Relaxed structures: CdTiH3F3

A uniaxial stress strained CdTiH3F3 along [010]. Positive strain is tensile. Indices refer to the conventional cell of the ordered crystal (Pmmm). On the tetragonal axes of the simpler crystal in which H and F aren't told apart, [010] is of the type <100>. The atoms and the rest of the lattice relaxed, so that the only stress is the imposed one.

CdTiH3F3 (Pmmm), -2.4% uniaxial strain along [010], spin-polarized, relaxed in PBEsol (GPAW):
{"group": "Pmmm", "cell": {"a": 3.648, "b": 3.728, "c": 8.637}, "sites": [["Cd", "1c", 0, 0, 0.5], ["F", "1e", 0, 0.5, 0], ["F", "2q", 0, 0, 0.2118], ["H", "1b", 0.5, 0, 0], ["H", "1d", 0.5, 0, 0.5], ["H", "1g", 0, 0.5, 0.5], ["Ti", "1a", 0, 0, 0]]}

CdTiH3F3 (Pmmm), -1.2% uniaxial strain along [010], spin-polarized, relaxed in PBEsol (GPAW):
{"group": "Pmmm", "cell": {"a": 3.644, "b": 3.774, "c": 8.634}, "sites": [["Cd", "1c", 0, 0, 0.5], ["F", "1e", 0, 0.5, 0], ["F", "2q", 0, 0, 0.2116], ["H", "1b", 0.5, 0, 0], ["H", "1d", 0.5, 0, 0.5], ["H", "1g", 0, 0.5, 0.5], ["Ti", "1a", 0, 0, 0]]}

CdTiH3F3 (Pmmm), +1.2% uniaxial strain along [010], spin-polarized, relaxed in PBEsol (GPAW):
{"group": "Pmmm", "cell": {"a": 3.638, "b": 3.866, "c": 8.629}, "sites": [["Cd", "1c", 0, 0, 0.5], ["F", "1e", 0, 0.5, 0], ["F", "2q", 0, 0, 0.2113], ["H", "1b", 0.5, 0, 0], ["H", "1d", 0.5, 0, 0.5], ["H", "1g", 0, 0.5, 0.5], ["Ti", "1a", 0, 0, 0]]}

CdTiH3F3 (Pmmm), +2.4% uniaxial strain along [010], spin-polarized, relaxed in PBEsol (GPAW):
{"group": "Pmmm", "cell": {"a": 3.635, "b": 3.911, "c": 8.626}, "sites": [["Cd", "1c", 0, 0, 0.5], ["F", "1e", 0, 0.5, 0], ["F", "2q", 0, 0, 0.2112], ["H", "1b", 0.5, 0, 0], ["H", "1d", 0.5, 0, 0.5], ["H", "1g", 0, 0.5, 0.5], ["Ti", "1a", 0, 0, 0]]}

CdTiH3F3 (Pmmm), +2.4% uniaxial strain along [010], other dimensions held, spin-polarized, relaxed in PBEsol (GPAW):
{"group": "Pmmm", "cell": {"a": 3.641, "b": 3.911, "c": 8.631}, "sites": [["Cd", "1c", 0, 0, 0.5], ["F", "1e", 0, 0.5, 0], ["F", "2q", 0, 0, 0.2111], ["H", "1b", 0.5, 0, 0], ["H", "1d", 0.5, 0, 0.5], ["H", "1g", 0, 0.5, 0.5], ["Ti", "1a", 0, 0, 0]]}
